Relaxed structures: Ga4AlP3As2

Films of Ga4AlP3As2 with (11-20) faces were cut to different thicknesses. Each has the bulk's composition, and bare surfaces. Indices refer to the conventional cell of the ordered crystal (R3m). The in-plane lattice was held at the bulk's, and all atoms relaxed.

Ga4AlP3As2 (R3m), relaxed in HSE06:
{"group": "R3m", "cell": {"a": 3.926, "c": 48.095}, "sites": [["Al", "3a", 0, 0, 0.4008], ["As", "3a", 0, 0, 0.1505], ["As", "3a", 0, 0, 0.3497], ["Ga", "3a", 0, 0, 0.2016], ["Ga", "3a", 0, 0, 0.6], ["Ga", "3a", 0, 0, 0.7992], ["Ga", "3a", 0, 0, 0.9984], ["P", "3a", 0, 0, 0.5507], ["P", "3a", 0, 0, 0.7499], ["P", "3a", 0, 0, 0.9492]]}

The (11-20) surface of Ga4AlP3As2 (R3m), 3.9 Å film, relaxed in HSE06:
20
Lattice="16.1913 0.0004 0 -0.9522 6.7332 0 0 0 14.9557" pbc="T T F"
As 6.8 4.268 6.191
As 0.15 5.526 6.191
P 10.637 0.213 6.369
P 3.949 1.539 6.353
P 13.479 2.836 6.358
Ga 12.717 0.813 7.221
Ga 6.022 2.193 7.19
Ga 15.559 3.456 7.203
Ga 8.928 4.9 7.184
Al 2.241 6.241 7.213
Al 2.717 2.874 7.743
Ga 12.241 4.18 7.734
Ga 16.035 0.089 7.753
Ga 9.404 1.533 7.772
Ga 5.546 5.56 7.765
P 10.161 3.58 8.587
P 3.473 4.905 8.603
P 13.003 6.203 8.598
As 7.276 0.901 8.765
As 0.626 2.159 8.765

The (11-20) surface of Ga4AlP3As2 (R3m), 3.9 Å film, relaxed in PBEsol:
20
Lattice="16.1274 0 0 -0.9486 6.7078 0 0 0 14.9557" pbc="T T F"
As 6.773 4.258 6.185
As 0.156 5.484 6.182
P 3.94 1.537 6.327
P 10.598 0.21 6.363
P 13.431 2.817 6.352
Ga 12.664 0.81 7.236
Ga 5.992 2.197 7.199
Ga 15.496 3.432 7.223
Ga 8.887 4.886 7.198
Al 2.226 6.231 7.236
Ga 15.971 0.078 7.732
Al 2.701 2.877 7.72
Ga 12.189 4.164 7.72
Ga 9.361 1.532 7.757
Ga 5.518 5.551 7.756
P 10.124 3.563 8.593
P 3.466 4.891 8.629
P 12.957 6.171 8.604
As 7.247 0.904 8.771
As 0.63 2.13 8.774

The (11-20) surface of Ga4AlP3As2 (R3m), 3.9 Å film, relaxed in r2SCAN:
20
Lattice="16.1577 0.0002 0 -0.9503 6.7198 0 0 0 14.9557" pbc="T T F"
As 6.788 4.262 6.199
As 0.145 5.515 6.2
P 10.616 0.211 6.376
P 3.946 1.537 6.352
P 13.449 2.828 6.364
Ga 12.689 0.811 7.225
Ga 6.012 2.19 7.188
Ga 15.522 3.449 7.203
Ga 8.909 4.89 7.186
Al 2.238 6.228 7.212
Al 2.714 2.868 7.744
Ga 12.214 4.171 7.731
Ga 15.997 0.089 7.753
Ga 9.384 1.53 7.769
Ga 5.537 5.55 7.768
P 10.141 3.571 8.58
P 3.471 4.897 8.603
P 12.974 6.188 8.592
As 7.263 0.902 8.756
As 0.62 2.155 8.755

The (11-20) surface of Ga4AlP3As2 (R3m), 5.9 Å film, relaxed in HSE06:
30
Lattice="16.1913 0.0004 0 -0.9522 6.7332 0 0 0 16.9114" pbc="T T F"
As 6.661 4.42 6.204
As -0.025 5.749 6.201
P 10.528 0.333 6.338
P 13.287 3.015 6.337
P 3.808 1.669 6.353
Ga 6.028 2.166 6.816
Ga 15.511 3.503 6.809
Ga 12.736 0.816 6.878
Ga 8.96 4.875 6.859
Al 2.263 6.211 6.873
As 7.302 0.875 8.456
Ga 9.754 1.202 8.456
As 0.593 2.219 8.456
Al 3.046 2.53 8.456
P 10.14 3.575 8.456
Ga 12.513 3.89 8.456
P 3.45 4.905 8.456
Ga 5.84 5.197 8.456
P 12.983 6.247 8.456
Ga -0.831 6.534 8.456
Ga 12.736 0.816 10.033
Al 2.263 6.211 10.038
Ga 6.028 2.166 10.096
Ga 15.511 3.503 10.102
Ga 8.96 4.875 10.052
P 10.528 0.333 10.574
P 3.808 1.669 10.559
P 13.287 3.015 10.574
As 6.661 4.42 10.707
As -0.025 5.749 10.71

The (11-20) surface of Ga4AlP3As2 (R3m), 5.9 Å film, relaxed in PBEsol:
30
Lattice="16.1274 0 0 -0.9486 6.7078 0 0 0 16.9114" pbc="T T F"
As 6.631 4.411 6.203
As -0.041 5.735 6.197
P 10.482 0.336 6.332
P 3.793 1.673 6.337
P 13.222 3.009 6.334
Ga 6.006 2.161 6.832
Ga 15.441 3.493 6.826
Ga 12.682 0.814 6.895
Ga 8.922 4.86 6.877
Al 2.248 6.192 6.888
As 7.286 0.863 8.456
Ga 9.735 1.183 8.456
As 0.596 2.204 8.456
Al 3.053 2.505 8.456
P 10.106 3.553 8.456
Ga 12.472 3.865 8.456
P 3.447 4.878 8.456
Ga 5.83 5.162 8.456
P 12.936 6.215 8.456
Ga -0.82 6.495 8.456
Ga 12.682 0.814 10.016
Ga 8.922 4.86 10.034
Al 2.248 6.192 10.024
Ga 6.006 2.161 10.08
Ga 15.441 3.493 10.086
P 10.482 0.336 10.58
P 3.793 1.673 10.574
P 13.222 3.009 10.577
As 6.631 4.411 10.708
As -0.041 5.735 10.714

The (11-20) surface of Ga4AlP3As2 (R3m), 5.9 Å film, relaxed in r2SCAN:
30
Lattice="16.1577 0.0002 0 -0.9503 6.7198 0 0 0 16.9114" pbc="T T F"
As 6.65 4.411 6.21
As -0.029 5.733 6.206
P 10.505 0.33 6.34
P 13.257 3.007 6.341
P 3.806 1.668 6.352
Ga 6.018 2.163 6.817
Ga 15.475 3.495 6.811
Ga 12.707 0.814 6.881
Ga 8.942 4.866 6.863
Al 2.26 6.198 6.866
As 7.288 0.876 8.456
Ga 9.735 1.198 8.456
As 0.589 2.214 8.456
Al 3.04 2.527 8.456
P 10.119 3.567 8.456
Ga 12.486 3.883 8.456
P 3.445 4.899 8.456
Ga 5.831 5.189 8.456
P 12.953 6.235 8.456
Ga -0.833 6.52 8.456
Ga 12.707 0.814 10.03
Ga 8.942 4.866 10.049
Al 2.26 6.198 10.046
Ga 6.018 2.163 10.094
Ga 15.475 3.495 10.1
P 10.505 0.33 10.571
P 3.806 1.668 10.56
P 13.257 3.007 10.571
As 6.65 4.411 10.702
As -0.029 5.733 10.705

The (11-20) surface of Ga4AlP3As2 (R3m), 7.8 Å film, relaxed in HSE06:
40
Lattice="16.1913 0.0004 0 -0.9522 6.7332 0 0 0 18.8672" pbc="T T F"
As 6.678 4.415 6.149
As -0.034 5.745 6.147
P 10.51 0.34 6.349
P 3.804 1.675 6.345
P 13.295 3.009 6.338
Ga 5.997 2.216 6.899
Ga 15.491 3.545 6.899
Ga 12.687 0.853 6.988
Ga 8.923 4.911 6.963
Al 2.199 6.259 6.973
Ga 5.77 5.274 8.287
Ga -0.914 6.605 8.294
Ga 9.677 1.271 8.364
Al 3.001 2.598 8.356
Ga 12.473 3.946 8.358
As 7.242 0.925 8.509
As 0.563 2.257 8.504
P 10.116 3.618 8.503
P 3.412 4.954 8.491
P 12.931 6.288 8.506
P 10.592 0.251 10.364
P 3.888 1.587 10.376
P 13.407 2.921 10.361
As 6.766 4.292 10.358
As 0.087 5.624 10.363
Ga 12.949 0.58 10.509
Ga 9.2 4.638 10.503
Al 2.525 5.965 10.511
Ga 6.246 1.907 10.58
Ga -0.438 3.238 10.573
Ga 9.399 1.544 11.904
Al 2.675 2.892 11.894
Ga 12.21 4.219 11.879
Ga 15.967 0.178 11.968
Ga 5.521 5.583 11.968
P 10.034 3.706 12.518
P 3.328 5.041 12.522
P 12.818 6.376 12.529
As 7.154 1.048 12.718
As 0.442 2.379 12.72

The (11-20) surface of Ga4AlP3As2 (R3m), 7.8 Å film, relaxed in PBEsol:
40
Lattice="16.1274 0 0 -0.9486 6.7078 0 0 0 18.8672" pbc="T T F"
As 6.652 4.404 6.148
As -0.049 5.727 6.144
P 3.789 1.676 6.329
P 13.233 3.001 6.342
P 10.462 0.343 6.353
Ga 5.971 2.216 6.919
Ga 15.422 3.536 6.924
Ga 12.629 0.853 7.015
Ga 8.883 4.897 6.988
Al 2.178 6.244 6.999
Ga 5.757 5.248 8.288
Ga -0.909 6.571 8.295
Ga 9.646 1.262 8.373
Al 3.002 2.581 8.355
Ga 12.428 3.925 8.367
As 7.219 0.919 8.516
As 0.564 2.242 8.512
P 10.082 3.599 8.509
P 3.409 4.931 8.497
P 12.883 6.257 8.512
P 10.556 0.245 10.359
P 3.884 1.577 10.37
P 13.357 2.903 10.355
As 6.744 4.273 10.351
As 0.09 5.596 10.355
Ga 12.903 0.571 10.5
Ga 9.171 4.616 10.494
Al 2.528 5.935 10.512
Ga 6.231 1.894 10.579
Ga -0.434 3.217 10.572
Ga 15.896 0.182 11.943
Ga 9.357 1.543 11.879
Al 2.652 2.89 11.868
Ga 12.155 4.207 11.852
Ga 5.497 5.57 11.948
P 9.988 3.697 12.514
P 3.315 5.03 12.538
P 12.759 6.355 12.525
As 7.126 1.05 12.719
As 0.425 2.373 12.723

The (11-20) surface of Ga4AlP3As2 (R3m), 7.8 Å film, relaxed in r2SCAN:
40
Lattice="16.1577 0.0002 0 -0.9503 6.7198 0 0 0 18.8672" pbc="T T F"
As 6.665 4.408 6.161
As -0.041 5.731 6.158
P 3.803 1.674 6.344
P 13.263 3.003 6.346
P 10.487 0.339 6.358
Ga 5.989 2.213 6.898
Ga 15.454 3.535 6.901
Ga 12.659 0.85 6.992
Ga 8.905 4.901 6.966
Al 2.198 6.243 6.96
Ga 5.761 5.264 8.296
Ga -0.913 6.59 8.302
Ga 9.657 1.269 8.37
Al 2.995 2.594 8.356
Ga 12.445 3.937 8.365
As 7.228 0.925 8.504
As 0.559 2.251 8.498
P 10.095 3.61 8.501
P 3.407 4.947 8.487
P 12.904 6.274 8.503
P 10.57 0.25 10.367
P 3.882 1.587 10.38
P 13.379 2.914 10.364
As 6.753 4.285 10.363
As 0.084 5.611 10.369
Ga 12.921 0.578 10.502
Ga 9.182 4.629 10.497
Al 2.52 5.954 10.512
Ga 6.236 1.905 10.572
Ga -0.438 3.23 10.565
Ga 9.38 1.541 11.901
Al 2.673 2.884 11.907
Ga 12.184 4.21 11.875
Ga 15.929 0.175 11.967
Ga 5.513 5.573 11.969
P 10.012 3.699 12.509
P 3.328 5.034 12.523
P 12.787 6.363 12.521
As 7.14 1.049 12.706
As 0.435 2.371 12.71
